Relaxed structures: HfGeZrTiO8

One point defect at a time was put into HfGeZrTiO8: O vacancy (next to 1 Ti); O vacancy (next to 1 Ge); Cu interstitial. The perfect cell has 24 atoms. Its lattice was held, and the atoms relaxed.

HfGeZrTiO8 (C2), relaxed in r2SCAN (VASP):
{"group": "C2", "cell": {"a": 6.944, "b": 10.473, "c": 4.91, "beta": 135.0}, "sites": [["Ge", "2a", 0, 0.9999, 0], ["Hf", "2b", 0, 0.75, 0.5], ["O", "4c", 0.1804, 0.3336, 0.9606], ["O", "4c", 0.1812, 0.9146, 0.4349], ["O", "4c", 0.2198, 0.6665, 0.4001], ["O", "4c", 0.2464, 0.5854, 0.9275], ["Ti", "2b", 0, 0.25, 0.5], ["Zr", "2a", 0, 0.5, 0]]}

HfGeZrTiO8 (started in C2), relaxed in PBEsol (VASP) (doubtful: it relaxed to a cell whose proportions differ from the given one's by over 8%):
{"group": "I-4", "cell": {"a": 4.899, "c": 10.414}, "sites": [["Ge", "2b", 0, 0, 0.5], ["Hf", "2d", 0, 0.5, 0.75], ["O", "8g", 0.1805, 0.7795, 0.1655], ["O", "8g", 0.1819, 0.2545, 0.5864], ["Ti", "2c", 0, 0.5, 0.25], ["Zr", "2a", 0, 0, 0]]}

A neutral O vacancy (next to 1 Ti) in HfGeZrTiO8 (C2), 24-atom cell, relaxed in r2SCAN (VASP):
23
Lattice="-2.4551 2.4551 5.2364 2.4551 -2.4551 5.2364 4.9102 4.9102 0" pbc="T T T"
O 3.521 3.338 1.751
Ti 0.129 2.419 2.559
Ti 4.915 2.469 2.626
Hf 2.477 4.933 2.644
O -0.867 1.071 3.482
O 4.039 1.092 3.488
O 0.905 3.848 3.482
O 5.81 3.824 3.512
O 1.522 1.3 4.204
O 3.356 3.682 4.385
Ge 2.46 -2.431 5.243
Zr 0.003 0.025 5.238
Ge 2.426 2.434 5.246
Zr 0.025 4.914 5.218
O 1.137 3.318 6.129
O 3.586 1.412 6.158
O -1.206 1.615 6.155
O 6.129 3.353 6.151
O 1.069 0.863 6.972
O 3.803 3.992 6.964
Hf 0.044 2.416 7.86
O 4.047 3.679 9.584
O 0.854 1.333 9.654

A neutral O vacancy (next to 1 Ti) in HfGeZrTiO8 (C2), 24-atom cell, relaxed in PBEsol (VASP) (doubtful: it relaxed to a cell whose proportions differ from the given one's by over 8%):
23
Lattice="-2.4496 2.4496 5.2072 2.4496 -2.4496 5.2072 4.8993 4.8993 0" pbc="T T T"
O 3.527 3.332 1.729
Ti 0.128 2.419 2.544
Ti 4.911 2.464 2.611
Hf 2.473 4.917 2.626
O -0.863 1.079 3.465
O 4.03 1.098 3.48
O 0.896 3.831 3.47
O 5.796 3.818 3.501
O 1.512 1.299 4.161
O 3.347 3.684 4.348
Ge 2.457 -2.428 5.217
Zr 0.004 0.024 5.208
Ge 2.421 2.428 5.217
Zr 0.026 4.904 5.192
O 3.58 1.394 6.141
O -1.196 1.601 6.131
O 1.12 3.309 6.103
O 6.105 3.344 6.123
O 1.077 0.859 6.929
O 3.792 3.975 6.912
Hf 0.044 2.418 7.819
O 4.036 3.666 9.518
O 0.85 1.341 9.598

A neutral O vacancy (next to 1 Ge) in HfGeZrTiO8 (C2), 24-atom cell, relaxed in r2SCAN (VASP):
23
Lattice="-2.4551 2.4551 5.2364 2.4551 -2.4551 5.2364 4.9102 4.9102 0" pbc="T T T"
Zr 2.488 2.464 0.047
O 1.419 1.555 1.845
O 3.572 3.351 1.768
Hf 2.454 4.904 2.62
Ti 4.945 2.507 2.68
O -0.82 1.118 3.528
O 4.026 1.104 3.486
O 0.857 3.87 3.473
O 5.834 3.951 3.528
O 3.312 3.683 4.361
Ge 2.293 2.223 5.04
Ge 2.464 -2.432 5.243
Zr 4.79 4.827 5.251
O 3.694 1.544 6.13
O -1.221 1.564 6.137
O 1.191 3.325 6.1
O 6.121 3.345 6.149
O 1.068 0.854 6.922
O 3.84 4.049 7.022
Ti 2.471 0.03 7.821
Hf 0.109 2.427 7.778
O 0.888 1.292 9.605
O 4.02 3.705 9.573

A neutral O vacancy (next to 1 Ge) in HfGeZrTiO8 (C2), 24-atom cell, relaxed in PBEsol (VASP) (doubtful: it relaxed to a cell whose proportions differ from the given one's by over 8%):
23
Lattice="-2.4496 2.4496 5.2072 2.4496 -2.4496 5.2072 4.8993 4.8993 0" pbc="T T T"
Zr 2.483 2.458 0.05
O 3.57 3.345 1.747
O 1.417 1.55 1.832
Hf 2.451 4.893 2.606
Ti 4.936 2.504 2.664
O -0.818 1.12 3.513
O 4.015 1.109 3.481
O 0.854 3.859 3.466
O 5.821 3.942 3.515
O 3.304 3.678 4.325
Ge 2.283 2.209 5.004
Ge 2.458 -2.428 5.212
Zr 4.778 4.816 5.22
O 3.686 1.534 6.11
O -1.213 1.558 6.112
O 1.186 3.32 6.073
O 6.1 3.34 6.122
O 1.07 0.853 6.867
O 3.828 4.039 6.975
Hf 0.111 2.42 7.738
Ti 2.467 0.034 7.776
O 0.887 1.296 9.542
O 4.008 3.691 9.508

A neutral Cu interstitial in HfGeZrTiO8 (C2), 24-atom cell, spin-polarized, relaxed in r2SCAN (VASP):
25
Lattice="-2.4551 2.4551 5.2364 2.4551 -2.4551 5.2364 4.9102 4.9102 0" pbc="T T T"
O 1.364 1.523 1.72
O 3.364 3.384 1.727
Hf 2.455 0 2.677
Hf 2.455 4.91 2.687
O 4.077 1.011 3.473
O -0.897 1.135 3.529
O 0.897 3.775 3.529
O 5.743 3.9 3.473
O 1.564 1.249 4.315
O 3.271 3.783 4.44
Cu 4.91 2.455 4.702
Zr 0.049 0.058 5.243
Zr -0.049 4.852 5.243
Ge -2.366 2.426 5.255
Ge 2.366 2.484 5.255
O 3.573 1.536 6.149
O 6.247 3.374 6.149
O -1.222 1.504 6.201
O 1.222 3.406 6.201
O 1.091 0.932 6.956
O 4.001 3.981 6.964
Ti 2.455 4.91 7.485
Ti 2.455 0 7.814
O 0.891 1.206 9.551
O 4.094 3.582 9.676

A neutral Cu interstitial in HfGeZrTiO8 (C2), 24-atom cell, spin-polarized, relaxed in PBEsol (VASP) (doubtful: it relaxed to a cell whose proportions differ from the given one's by over 8%):
25
Lattice="-2.4496 2.4496 5.2072 2.4496 -2.4496 5.2072 4.8993 4.8993 0" pbc="T T T"
O 1.372 1.507 1.685
O 3.383 3.366 1.711
Hf 2.45 0 2.647
Hf 2.45 4.899 2.672
O 4.08 1.033 3.449
O 5.719 3.866 3.449
O -0.9 1.123 3.525
O 0.9 3.776 3.525
O 1.565 1.23 4.273
O 3.267 3.771 4.404
Cu 4.899 2.45 4.707
Zr 0.035 0.071 5.21
Ge -2.359 2.432 5.225
Ge 2.359 2.467 5.225
Zr -0.035 4.828 5.21
O 3.579 1.528 6.131
O 6.22 3.371 6.131
O -1.233 1.494 6.183
O 1.233 3.405 6.183
O 1.077 0.942 6.892
O 3.966 3.982 6.919
Ti 2.45 4.899 7.484
Ti 2.45 0 7.756
O 0.885 1.22 9.48
O 4.082 3.578 9.611
